Crystal record: TaOBr2I (C2/m)

TaOBr2I was modelled from NbOBr2I (C2/m) by replacing Nb by Ta.

We optimised the atoms and lattice with plane-wave r2SCAN+D3(BJ) in our DFT code, keeping the symmetry. For comparison we relaxed it with the hybrid HSE06+D3(BJ) (our DFT code) and rVV10 (our DFT code).

Computing times, on virtual CPUs of a shared AMD EPYC server
Method | k-points | One run
r2SCAN+D3(BJ) (our DFT code) | 7×7×7 | 2.4 min on 1 CPU
rVV10 (our DFT code) | 7×7×7 | 86 s on 1 CPU
r2SCAN-L (VASP) | 7×7×7 | not given
DD-RSH-CAM (VASP) | 4×4×4 | not given
HSE06+D3(BJ) (our DFT code) | 4×4×4 | 2.1 min on 2 CPUs
One run is the wall time to compute the 10-atom cell from scratch, at fixed geometry with those k-points, plus any analysis of its bands, orbitals and charges, which differs between methods. One run of DD-RSH-CAM (VASP) leaves out the run for its permittivity. Semilocal runs correct the energies, forces and stresses of HSE06+D3(BJ) (our DFT code) for a coarse k-mesh, and a single run's time leaves them out.

Spin-orbit coupling is left out of the properties listed below, though the crystal holds I. The formation energy's elemental references include the Br2 molecule and the I2 molecule. HSE06+D3(BJ) (our DFT code): In tests on layered crystals, this functional made a layer's own lattice about 1% too small, and put the layers about 3% too close. The HSE06+D3(BJ) k-mesh is coarse, which can put its gap about 0.05 eV off.

The crystal is monoclinic (C2/m). Its primitive cell in POSCAR format:
TaOBr2I
1.0
0 -3.8346 0
-7.0212 1.9173 -0.0021
-0.8828 1.9173 -10.4292
O Br Ta I
2 4 2 2
Direct
0.6225 0.0547 0.1903
0.3775 0.9453 0.8097
0.8905 0.1736 0.6074
0.1095 0.8264 0.3926
0.6678 0.6373 0.6984
0.3322 0.3627 0.3016
0.8681 0.942 0.7941
0.1319 0.058 0.2059
0.8918 0.7362 0.0474
0.1082 0.2638 0.9526

Property | r2SCAN+D3(BJ) | HSE06+D3(BJ) | rVV10
Band gap (eV) | 1.53 | 2.16 | 1.20
Formation energy (eV/atom) | −1.692 | −1.610 | −1.666
Volume per atom (Å³) | 28.08 | 26.83 | 28.01
Bulk modulus (GPa) | n/a | 29 | 29
Harmonic-mean hole mass (m_e) | 1.37 | 1.24 | 1.41

In r2SCAN+D3(BJ) the valence edge is mainly I p; the conduction edge is mainly Ta d. The hybrid DD-RSH-CAM in the program VASP disagrees on the band gap, giving 3.01 eV.

At 0 K, r2SCAN+D3(BJ) finds no imaginary vibration at the zone centre.